Relaxed structures: SnGe6Si

In SnGe6Si, one Sn atom in 4 was replaced by As, In or Sb. All runs used one cell of 32 atoms, in which the atoms and the lattice relaxed.

SnGe6Si (Pm), relaxed in r2SCAN+SOC:
{"group": "Pm", "cell": {"a": 7.052, "b": 4.065, "c": 7.07, "beta": 109.42}, "sites": [["Ge", "1a", 0.0036, 0, 0.002], ["Ge", "1a", 0.508, 0, 0.4846], ["Ge", "1a", 0.8749, 0, 0.6249], ["Ge", "1b", 0.5014, 0.5, 0.016], ["Ge", "1b", 0.8744, 0.5, 0.1261], ["Ge", "1b", 0.9866, 0.5, 0.4947], ["Si", "1a", 0.3757, 0, 0.1259], ["Sn", "1b", 0.3753, 0.5, 0.6257]]}

As substituting for Sn in SnGe6Si (Pm), 1 in 4, relaxed in r2SCAN:
32
Lattice="4.7181 0 6.6468 -7.0506 8.1325 -0.0187 -7.0506 -8.1325 -0.0187" pbc="T T T"
Ge -7.028 -4.057 0.004
Ge -7.024 0.003 0.004
Ge -3.532 2.033 0.035
Ge -7.024 4.064 0.004
Ge -7.028 8.123 0.004
Ge -3.558 -2.069 0.126
Ge -10.608 -1.997 0.107
Ge -10.602 2.033 0.083
Ge -8.193 -6.099 0.785
Si -4.721 -4.102 0.843
Ge -8.232 -2.024 0.808
Ge -1.181 -2.043 0.827
Si -11.772 0.036 0.824
Si -4.688 -0.008 0.775
Ge -8.229 2.033 0.806
Si -4.688 4.075 0.775
Ge -4.546 0.02 3.174
Ge -4.546 4.046 3.174
Ge -4.678 -8.078 3.258
Ge -4.678 -4.121 3.258
Ge -1.27 -2.074 3.275
Ge -8.32 -1.992 3.256
Ge -8.296 2.033 3.256
Ge -1.175 2.033 3.284
Ge -2.377 -4.103 4.149
Sn -5.882 -1.992 4.142
Ge -9.428 0.037 4.131
Ge -2.288 -0.009 4.145
Sn -5.857 2.033 4.125
As 1.178 2.033 4.144
Ge -2.288 4.075 4.145
Sn -5.882 6.058 4.142

As substituting for Sn in SnGe6Si (Pm), 1 in 4, relaxed in PBEsol:
32
Lattice="4.7166 0 6.6447 -7.0387 8.1278 -0.0256 -7.0387 -8.1278 -0.0256" pbc="T T T"
Ge -7.016 -4.054 -0.004
Ge -7.012 0.003 -0.002
Ge -3.529 2.032 0.029
Ge -7.012 4.061 -0.002
Ge -7.016 8.117 -0.004
Ge -3.553 -2.071 0.125
Ge -10.592 -1.993 0.099
Ge -10.585 2.032 0.074
Ge -8.18 -6.096 0.776
Si -4.716 -4.1 0.838
Ge -8.217 -2.023 0.798
Ge -1.178 -2.041 0.824
Si -11.754 0.036 0.812
Si -4.68 -0.009 0.764
Ge -8.214 2.032 0.796
Si -4.68 4.073 0.764
Ge -8.304 -1.987 3.245
Ge -4.527 0.024 3.161
Ge -8.279 2.032 3.245
Ge -4.527 4.04 3.161
Ge -4.671 -8.077 3.251
Ge -4.671 -4.115 3.251
Ge -1.265 -2.077 3.271
Ge -1.167 2.032 3.283
Ge -2.372 -4.102 4.145
Sn -5.867 -1.982 4.133
Ge -9.411 0.038 4.119
Ge -2.274 -0.01 4.142
Sn -5.843 2.032 4.116
As 1.18 2.032 4.144
Ge -2.274 4.073 4.142
Sn -5.867 6.046 4.133

As substituting for Sn in SnGe6Si (Pm), 1 in 4, relaxed in HSE06:
32
Lattice="4.7106 0 6.6706 -7.0414 8.1106 -0.0174 -7.0414 -8.1106 -0.0174" pbc="T T T"
Ge -7.015 -4.047 -0.002
Ge -14.057 -0.009 -0.019
Ge -7.008 0.002 -0.002
Ge -3.512 2.028 0.033
Ge -7.008 4.053 -0.002
Ge -3.552 -2.061 0.124
Ge -10.594 -1.994 0.107
Ge -10.585 2.028 0.082
Ge -8.182 -6.083 0.794
Ge -8.218 -2.019 0.815
Ge -1.177 -2.037 0.832
Si -11.756 0.036 0.834
Si -4.677 -0.004 0.786
Ge -8.214 2.028 0.812
Si -4.677 4.059 0.786
Si -4.715 -4.091 0.852
Ge -4.546 0.016 3.19
Ge -4.546 4.039 3.19
Ge -4.677 -8.054 3.269
Ge -4.677 -4.112 3.269
Ge -1.272 -2.067 3.286
Ge -8.313 -1.988 3.269
Ge -8.287 2.028 3.268
Ge -1.171 2.028 3.281
Ge -9.421 0.037 4.15
Sn -5.853 2.028 4.146
Ge -2.379 -4.092 4.167
Sn 1.161 -2.064 4.182
Sn -5.881 -1.992 4.165
Ge -2.287 -0.005 4.161
As 1.166 2.028 4.164
Ge -2.287 4.06 4.161

In substituting for Sn in SnGe6Si (Pm), 1 in 4, relaxed in r2SCAN:
32
Lattice="4.6948 0 6.658 -7.0678 8.0859 0.018 -7.0678 -8.0859 0.018" pbc="T T T"
Ge -7.049 -4.052 0.028
Ge -14.116 0.009 0.046
Ge -7.047 -0.004 0.032
Ge -7.047 4.047 0.032
Ge -10.632 -2.037 0.127
Ge -3.564 -2.006 0.109
Ge -10.635 2.021 0.133
Ge -3.579 2.021 0.119
Si -4.706 -4.031 0.843
Ge -1.191 -2.015 0.841
Ge -8.259 -2.028 0.859
Si -11.774 -0.012 0.861
Si -4.713 0.01 0.867
Ge -8.255 2.021 0.856
Ge -1.206 2.021 0.856
Si -4.713 4.033 0.867
Ge -4.611 -4.085 3.227
Ge -11.679 0.042 3.245
Ge -8.322 -2.038 3.321
Ge -1.255 -2.004 3.303
Ge -4.639 -0.019 3.259
Ge -8.334 2.021 3.321
Ge -1.245 2.021 3.321
Ge -4.639 4.062 3.259
Ge -2.367 -4.03 4.163
Sn -5.892 -2.067 4.185
Sn 1.176 -1.976 4.167
Ge -9.435 -0.013 4.181
Ge -2.378 0.013 4.17
Sn -5.9 2.021 4.19
In 1.164 2.021 4.2
Ge -2.378 4.03 4.17

In substituting for Sn in SnGe6Si (Pm), 1 in 4, relaxed in PBEsol:
32
Lattice="4.681 0 6.6725 -7.0422 8.0941 0.0147 -7.0422 -8.0941 0.0147" pbc="T T T"
Ge -7.025 -4.056 0.023
Ge -14.067 0.009 0.038
Ge -7.023 -0.005 0.028
Ge -7.023 4.052 0.028
Ge -10.594 -2.04 0.125
Ge -3.551 -2.007 0.11
Ge -10.598 2.024 0.132
Ge -3.566 2.024 0.121
Si -4.691 -4.035 0.836
Ge -1.181 -2.017 0.842
Ge -8.223 -2.03 0.857
Si -11.734 -0.013 0.851
Si -4.697 0.01 0.864
Ge -8.219 2.024 0.853
Ge -1.195 2.024 0.857
Si -4.697 4.037 0.864
Ge -4.601 -4.094 3.223
Ge -11.643 0.047 3.238
Ge -8.296 -2.038 3.318
Ge -1.254 -2.009 3.304
Ge -4.622 -0.018 3.257
Ge -8.31 2.024 3.318
Ge -1.24 2.024 3.321
Ge -4.622 4.065 3.257
Ge -2.354 -4.035 4.176
Sn -5.865 -2.069 4.195
Sn 1.177 -1.978 4.18
Ge -9.396 -0.012 4.191
Ge -2.359 0.013 4.183
Sn -5.876 2.024 4.2
In 1.165 2.024 4.219
Ge -2.359 4.034 4.183

In substituting for Sn in SnGe6Si (Pm), 1 in 4, relaxed in HSE06:
32
Lattice="4.6868 0 6.6512 -7.0796 8.1136 0.0349 -7.0796 -8.1136 0.0349" pbc="T T T"
Ge -7.057 -4.064 0.046
Ge -10.648 -2.046 0.149
Ge -3.569 -2.011 0.114
Ge -14.137 0.007 0.081
Ge -7.06 -0.004 0.051
Ge -3.59 2.028 0.126
Ge -7.06 4.061 0.051
Ge -10.652 2.028 0.156
Ge -1.192 -2.021 0.845
Si -4.712 -4.044 0.852
Ge -8.271 -2.036 0.88
Si -11.791 -0.013 0.887
Si -4.722 0.009 0.876
Ge -8.268 2.028 0.878
Ge -1.204 2.028 0.855
Si -4.722 4.048 0.876
Ge -4.634 -4.097 3.24
Ge -8.347 -2.044 3.346
Ge -1.268 -2.013 3.312
Ge -11.714 0.04 3.275
Ge -4.664 -0.018 3.272
Ge -8.358 2.028 3.347
Ge -1.269 2.028 3.328
Ge -4.664 4.075 3.272
Ge -2.377 -4.044 4.174
Sn -5.907 -2.072 4.201
Sn 1.172 -1.984 4.166
Ge -9.457 -0.012 4.209
Ge -2.391 0.01 4.18
Sn -5.917 2.028 4.206
In 1.161 2.028 4.194
Ge -2.391 4.046 4.18

Sb substituting for Sn in SnGe6Si (Pm), 1 in 4, relaxed in r2SCAN:
32
Lattice="4.7501 0 6.6556 -7.1032 8.1763 -0.0153 -7.1032 -8.1763 -0.0153" pbc="T T T"
Ge -7.075 -4.075 0.014
Ge -7.08 0.003 0.017
Ge -7.08 4.085 0.017
Ge -7.075 8.163 0.014
Ge -3.579 -2.059 0.121
Ge -10.682 -2.029 0.105
Ge -10.679 2.044 0.091
Ge -3.578 2.044 0.15
Ge -8.26 -6.132 0.783
Si -4.741 -4.105 0.81
Ge -8.293 -2.037 0.805
Si -11.845 0.017 0.794
Si -4.742 -0.019 0.806
Ge -8.293 2.044 0.804
Si -4.742 4.107 0.806
Ge -8.293 6.126 0.805
Ge -4.628 -4.049 3.214
Ge -11.731 -0.039 3.199
Ge -4.619 0.01 3.206
Ge -4.619 4.078 3.206
Ge -1.266 -2.059 3.277
Ge -8.369 -2.029 3.262
Ge -8.355 2.044 3.263
Ge -1.3 2.044 3.269
Ge -9.454 0.016 4.141
Sn -5.911 2.044 4.138
Sb 1.188 2.044 4.148
Ge -2.351 -4.105 4.156
Sn 1.173 -2.074 4.166
Sn -5.93 -2.014 4.151
Ge -2.349 -0.021 4.158
Ge -2.349 4.109 4.158

Sb substituting for Sn in SnGe6Si (Pm), 1 in 4, relaxed in PBEsol:
32
Lattice="4.7504 0 6.6529 -7.0903 8.1695 -0.0248 -7.0903 -8.1695 -0.0248" pbc="T T T"
Ge -7.061 -4.07 0.005
Ge -7.065 0.003 0.009
Ge -7.065 4.081 0.009
Ge -7.061 8.155 0.005
Ge -3.573 -2.059 0.118
Ge -10.663 -2.026 0.093
Ge -10.661 2.042 0.077
Ge -3.572 2.042 0.146
Ge -8.243 -6.127 0.769
Si -4.735 -4.102 0.8
Ge -8.277 -2.035 0.791
Si -11.825 0.017 0.775
Si -4.734 -0.02 0.795
Ge -8.277 2.042 0.79
Si -4.734 4.104 0.795
Ge -8.277 6.12 0.791
Ge -4.614 -4.043 3.203
Ge -8.351 -2.025 3.246
Ge -11.704 -0.042 3.178
Ge -4.6 0.012 3.192
Ge -8.336 2.042 3.246
Ge -4.6 4.073 3.192
Ge -1.26 -2.059 3.271
Ge -1.294 2.042 3.264
Sn -5.916 -2.009 4.138
Ge -9.431 0.018 4.126
Sn -5.896 2.042 4.124
Sb 1.191 2.042 4.144
Ge -2.341 -4.102 4.151
Sn 1.174 -2.076 4.163
Ge -2.336 -0.022 4.153
Ge -2.336 4.107 4.153

Sb substituting for Sn in SnGe6Si (Pm), 1 in 4, relaxed in r2SCAN+SOC:
32
Lattice="4.7491 0 6.6546 -7.1022 8.1755 -0.015 -7.1022 -8.1755 -0.015" pbc="T T T"
Ge -7.074 -4.074 0.014
Ge -7.078 0.003 0.017
Ge -7.078 4.085 0.017
Ge -7.074 8.162 0.014
Ge -3.578 -2.058 0.12
Ge -10.68 -2.029 0.105
Ge -10.677 2.044 0.091
Ge -3.578 2.044 0.15
Ge -8.258 -6.132 0.783
Si -4.741 -4.104 0.809
Ge -8.291 -2.037 0.805
Si -11.843 0.017 0.794
Si -4.742 -0.019 0.806
Ge -8.292 2.044 0.804
Si -4.742 4.107 0.806
Ge -8.291 6.125 0.805
Ge -4.628 -4.048 3.214
Ge -11.73 -0.039 3.199
Ge -4.619 0.01 3.206
Ge -4.619 4.078 3.206
Ge -1.266 -2.058 3.277
Ge -8.368 -2.029 3.262
Ge -8.353 2.044 3.263
Ge -1.3 2.044 3.269
Ge -9.452 0.016 4.141
Sn -5.911 2.044 4.137
Sb 1.188 2.044 4.147
Ge -2.35 -4.104 4.156
Sn 1.172 -2.074 4.166
Sn -5.93 -2.014 4.151
Ge -2.349 -0.021 4.158
Ge -2.349 4.109 4.158

Sb substituting for Sn in SnGe6Si (Pm), 1 in 4, relaxed in HSE06:
32
Lattice="4.7283 0 6.6993 -7.0773 8.1542 -0.0107 -7.0773 -8.1542 -0.0107" pbc="T T T"
Ge -7.045 -4.063 0.006
Ge -14.122 -0.014 -0.005
Ge -7.048 0.003 0.01
Ge -7.048 4.074 0.01
Ge -3.56 -2.052 0.115
Ge -10.638 -2.025 0.104
Ge -10.634 2.039 0.09
Ge -3.554 2.039 0.145
Ge -8.221 -6.116 0.809
Si -4.721 -4.094 0.826
Ge -8.257 -2.031 0.829
Ge -1.18 -2.046 0.84
Si -11.798 0.016 0.816
Si -4.719 -0.018 0.825
Ge -8.257 2.039 0.827
Si -4.719 4.095 0.825
Ge -4.623 -4.04 3.234
Ge -11.7 -0.037 3.223
Ge -4.61 0.009 3.229
Ge -4.61 4.068 3.229
Ge -1.268 -2.054 3.299
Ge -8.346 -2.023 3.288
Ge -8.331 2.039 3.288
Ge -1.303 2.039 3.287
Ge -2.353 -4.094 4.187
Sn 1.162 -2.067 4.2
Sn -5.915 -2.011 4.189
Ge -9.43 0.017 4.177
Ge -2.347 -0.02 4.191
Sn -5.896 2.039 4.176
Sb 1.173 2.039 4.18
Ge -2.347 4.098 4.191
